Computed properties of Cu3ZnAl2 (Imma)

The starting structure is a calculated one from the Alexandria database (agm005778964).

We optimised the atoms and lattice with plane-wave r2SCAN in our DFT code, keeping the symmetry. We then ran the hybrid HSE06 (our DFT code) on the result. For comparison we relaxed it with PBEsol (our DFT code) and the machine-learned potential PET-OMAD-S.

Computing times, on virtual CPUs of a shared Intel Xeon server
Method | k-points | One run
r2SCAN (our DFT code) | 7×7×7 | 2.2 min on 2 CPUs
r2SCAN (VASP) | 7×7×7 | not given
PBEsol (our DFT code) | 7×7×7 | 1.7 min on 2 CPUs
r2SCAN+rVV10 (our DFT code) | 7×7×7 | 3.6 min on 1 CPU
HSE06 (our DFT code) | 7×7×7 | 4.3 min on 8 CPUs
PET-OMAD-S | n/a | under 1 s on 1 CPU
One run is the wall time to compute the 12-atom cell from scratch, at fixed geometry with those k-points, plus any analysis of its bands, orbitals and charges, which differs between methods.

HSE06 tends to make a metal's bands too wide and its moments too large, so a GGA is often nearer to measurement. The density of states is a broadened average over interpolated bands, and can be 20% or more from the value at the Fermi level itself.

Method | Formation energy (eV/atom) | Volume per atom (Å³) | Density of states within 0.4 eV of E_F (states/eV per atom) | Highest phonon at Γ (cm⁻¹)
r2SCAN | −0.189 | 12.70 | 0.17 | n/a
HSE06 | n/a | n/a | 0.13 | n/a
PBEsol | −0.176 | 12.63 | 0.19 | 330
PET-OMAD-S | −0.167 | 12.65 | n/a | 338

It has no band gap in r2SCAN. It has none in HSE06 either.

At 0 K, PBEsol finds a vibration that is very soft or unstable.

The crystal is orthorhombic (Imma). Its primitive cell in POSCAR format:
Cu3ZnAl2
1.0
-4.1642 0 0
0 5.8413 0
2.0821 -2.9206 -6.2632
Al Cu Zn
4 6 2
Direct
0.8333 0.5833 0.6666
0.1667 0.4167 0.3334
0.4989 0.2489 0.9978
0.5011 0.7511 0.0022
0 0.5 0
0 0 0
0.6661 0.169 0.3323
0.3339 0.831 0.6677
0.6661 0.6633 0.3323
0.3339 0.3367 0.6677
0.1678 0.9178 0.3357
0.8322 0.0822 0.6643